Crystal record: WCrGa8 (C2/m)

WCrGa8 was derived from WCrB8 (C2/m; itself made from CrB4 by substitution) by replacing B by Ga.

Structure relaxed by PBE in the program GPAW. Relaxed separately: the machine-learned potential PET-OMat-S.

Computing times, on virtual CPUs of a shared server
Method | k-points | One run
PBE (GPAW) | 9×9×3 | 2.4 min on 8 CPUs
PET-OMat-S | n/a | under 1 s on 1 CPU
One run is the wall time to compute the 10-atom cell from scratch, at fixed geometry with those k-points, plus any analysis of its bands, orbitals and charges, which differs between methods.

An atom moved by 1.6 Å as the cell relaxed, so its bonds may not be those that it was built with. The density of states is a broadened average over interpolated bands, and can be 20% or more from the value at the Fermi level itself. The spins were started parallel, and another order may lie lower.

The crystal is monoclinic, C2/m (No. 12), with a = 9.418 Å, b = 3.679 Å, c = 9.187 Å, β = 94.6°. Its sites are Ga 4i (0.095, 0, 0.306), 4i (0.710, 0, 0.095), 4i (0.201, 0, 0.595), 4i (0.418, 0, 0.206); Cr 2d (0, 1/2, 1/2); W 2a (0, 0, 0).

Property | PBE | PET-OMat-S
Formation energy (eV/atom) | 0.089 | 0.093
Spin moment per atom (μB) | 0.17 | n/a
Volume per atom (Å³) | 15.87 | 15.55
Bulk modulus (GPa) | n/a | 104
Density of states at E_F (states/eV per atom) | 0.36 | n/a

It has no band gap in PBE, and the states at the Fermi level are mainly Cr d and Ga p.

At 0 K, PET-OMat-S finds no imaginary vibration in a supercell of 40 atoms. In PBE it is unstable against its elements.